Relaxed structures: Ir2Pd

In strained Ir2Pd, one Ir atom in 18 was replaced by Ni, Ag or In. All runs used one cell of 27 atoms, in which the atoms and the lattice normal to the strained plane relaxed.

Ir2Pd (I4/mmm), under -0.8% of biaxial strain in the (001) plane, relaxed in PBEsol (VASP):
{"group": "I4/mmm", "cell": {"a": 2.699, "c": 11.646}, "sites": [["Ir", "4e", 0, 0, 0.1717], ["Pd", "2b", 0, 0, 0.5]]}

Ni substituting for Ir in Ir2Pd (I4/mmm), under -0.8% of biaxial strain in the (001) plane, 1 in 18, relaxed in PBEsol (VASP):
{"group": "I4mm", "cell": {"a": 8.096, "c": 11.59}, "sites": [["Ir", "2a", 0, 0, 0.8372], ["Ir", "8c", 0.1641, 0.1641, 0.34], ["Ir", "8c", 0.1673, 0.1673, 0.9943], ["Ir", "8d", 0, 0.3324, 0.4955], ["Ir", "8d", 0, 0.3339, 0.8379], ["Ni", "2a", 0, 0, 0.4949], ["Pd", "2a", 0, 0, 0.1665], ["Pd", "8c", 0.1664, 0.1664, 0.6655], ["Pd", "8d", 0, 0.3332, 0.1672]]}

Ag substituting for Ir in Ir2Pd (I4/mmm), under -0.8% of biaxial strain in the (001) plane, 1 in 18, relaxed in PBEsol (VASP):
{"group": "I4mm", "cell": {"a": 8.096, "c": 11.697}, "sites": [["Ag", "2a", 0, 0, 0.5078], ["Ir", "2a", 0, 0, 0.8372], ["Ir", "8c", 0.1653, 0.1653, 0.3373], ["Ir", "8c", 0.1678, 0.1678, 0.9933], ["Ir", "8d", 0, 0.3337, 0.8376], ["Ir", "8d", 0, 0.3366, 0.494], ["Pd", "2a", 0, 0, 0.1658], ["Pd", "8c", 0.1695, 0.1695, 0.6684], ["Pd", "8d", 0, 0.3332, 0.1667]]}

In substituting for Ir in Ir2Pd (I4/mmm), under -0.8% of biaxial strain in the (001) plane, 1 in 18, relaxed in PBEsol (VASP):
{"group": "I4mm", "cell": {"a": 8.096, "c": 11.748}, "sites": [["In", "2a", 0, 0, 0.5109], ["Ir", "2a", 0, 0, 0.8377], ["Ir", "8c", 0.1655, 0.1655, 0.3373], ["Ir", "8c", 0.168, 0.168, 0.9931], ["Ir", "8d", 0, 0.3336, 0.8379], ["Ir", "8d", 0, 0.337, 0.4934], ["Pd", "2a", 0, 0, 0.1655], ["Pd", "8c", 0.1696, 0.1696, 0.668], ["Pd", "8d", 0, 0.3331, 0.1669]]}
